Relaxed structures: CaYPt2

Films of CaYPt2 with (110) faces were cut to different thicknesses. Each has the bulk's composition, and bare surfaces. The in-plane lattice was held at the bulk's, and all atoms relaxed.

CaYPt2 (Fm-3m), relaxed in r2SCAN:
{"group": "Fm-3m", "cell": {"a": 6.929}, "sites": [["Ca", "4a", 0, 0, 0], ["Pt", "8c", 0.25, 0.25, 0.25], ["Y", "4b", 0, 0, 0.5]]}

CaYPt2 (Fm-3m), relaxed in PBEsol:
{"group": "Fm-3m", "cell": {"a": 6.865}, "sites": [["Ca", "4a", 0, 0, 0], ["Pt", "8c", 0.25, 0.25, 0.25], ["Y", "4b", 0, 0, 0.5]]}

The (110) surface of CaYPt2 (Fm-3m), 4.9 Å film, relaxed in r2SCAN:
8
Lattice="4.8999 0 0 0 6.9296 0 0 0 15.4273" pbc="T T F"
Ca 2.45 3.465 6.181
Y 2.45 0 6.625
Pt 0 1.572 6.787
Pt 0 5.358 6.787
Pt 2.45 1.893 8.64
Pt 2.45 5.037 8.64
Y 0 3.465 8.803
Ca 0 0 9.246

The (110) surface of CaYPt2 (Fm-3m), 4.9 Å film, relaxed in PBEsol:
8
Lattice="4.8543 0 0 0 6.865 0 0 0 15.4273" pbc="T T F"
Ca 2.427 3.432 6.188
Y 2.427 0 6.61
Pt 0 1.555 6.812
Pt 0 5.31 6.812
Pt 2.427 1.877 8.615
Pt 2.427 4.988 8.615
Y 0 3.432 8.817
Ca 0 0 9.24

The (110) surface of CaYPt2 (Fm-3m), 7.3 Å film, relaxed in r2SCAN:
12
Lattice="4.8999 0 0 0 6.9296 0 0 0 17.8545" pbc="T T F"
Ca 2.45 3.465 6.235
Pt 0 1.689 6.65
Pt 0 5.241 6.65
Y 2.45 0 6.651
Ca 0 0 8.927
Pt 2.45 1.833 8.927
Y 0 3.465 8.927
Pt 2.45 5.097 8.927
Y 2.45 0 11.204
Pt 0 1.689 11.205
Pt 0 5.241 11.205
Ca 2.45 3.465 11.62

The (110) surface of CaYPt2 (Fm-3m), 7.3 Å film, relaxed in PBEsol:
12
Lattice="4.8543 0 0 0 6.865 0 0 0 17.8545" pbc="T T F"
Ca 2.427 3.432 6.254
Y 2.427 0 6.667
Pt 0 1.673 6.675
Pt 0 5.192 6.675
Ca 0 0 8.927
Pt 2.427 1.814 8.927
Y 0 3.432 8.927
Pt 2.427 5.051 8.927
Y 2.427 0 11.188
Pt 0 1.673 11.179
Pt 0 5.192 11.179
Ca 2.427 3.432 11.601

The (110) surface of CaYPt2 (Fm-3m), 9.7 Å film, relaxed in r2SCAN:
16
Lattice="4.8999 0 0 0 6.9296 0 0 0 20.2818" pbc="T T F"
Ca 2.45 3.465 6.236
Y 2.45 0 6.573
Pt 0 1.637 6.694
Pt 0 5.293 6.694
Pt 2.45 1.769 8.801
Pt 2.45 5.16 8.801
Y 0 3.465 8.866
Ca 0 0 9.039
Ca 2.45 3.465 11.243
Y 2.45 0 11.415
Pt 0 1.695 11.48
Pt 0 5.234 11.48
Pt 2.45 1.828 13.587
Pt 2.45 5.101 13.587
Y 0 3.465 13.708
Ca 0 0 14.046

The (110) surface of CaYPt2 (Fm-3m), 9.7 Å film, relaxed in PBEsol:
16
Lattice="4.8543 0 0 0 6.865 0 0 0 20.2818" pbc="T T F"
Ca 2.427 3.432 6.267
Y 2.427 0 6.583
Pt 0 1.62 6.74
Pt 0 5.245 6.74
Pt 2.427 1.751 8.796
Pt 2.427 5.114 8.796
Y 0 3.432 8.895
Ca 0 0 9.056
Ca 2.427 3.432 11.226
Y 2.427 0 11.386
Pt 0 1.682 11.486
Pt 0 5.183 11.486
Pt 2.427 1.812 13.542
Pt 2.427 5.053 13.542
Y 0 3.432 13.699
Ca 0 0 14.015

The (110) surface of CaYPt2 (Fm-3m), 12.1 Å film, relaxed in r2SCAN:
20
Lattice="4.8999 0 0 0 6.9296 0 0 0 22.709" pbc="T T F"
Ca 2.45 3.465 6.224
Y 2.45 0 6.603
Pt 0 1.646 6.672
Pt 0 5.284 6.672
Y 0 3.465 8.849
Pt 2.45 1.78 8.855
Pt 2.45 5.149 8.855
Ca 0 0 9.012
Y 2.45 0 11.355
Pt 0 1.788 11.355
Ca 2.45 3.465 11.355
Pt 0 5.141 11.355
Ca 0 0 13.697
Pt 2.45 1.78 13.854
Y 0 3.465 13.86
Pt 2.45 5.149 13.854
Pt 0 1.646 16.037
Pt 0 5.284 16.037
Y 2.45 0 16.106
Ca 2.45 3.465 16.485

The (110) surface of CaYPt2 (Fm-3m), 12.1 Å film, relaxed in PBEsol:
20
Lattice="4.8543 0 0 0 6.865 0 0 0 22.709" pbc="T T F"
Ca 2.427 3.432 6.265
Y 2.427 0 6.631
Pt 0 1.628 6.724
Pt 0 5.237 6.724
Pt 2.427 1.761 8.873
Y 0 3.432 8.879
Pt 2.427 5.104 8.873
Ca 0 0 9.037
Y 2.427 0 11.355
Pt 0 1.773 11.355
Ca 2.427 3.432 11.355
Pt 0 5.092 11.355
Ca 0 0 13.672
Pt 2.427 1.761 13.836
Y 0 3.432 13.83
Pt 2.427 5.104 13.836
Pt 0 1.628 15.985
Pt 0 5.237 15.985
Y 2.427 0 16.078
Ca 2.427 3.432 16.444
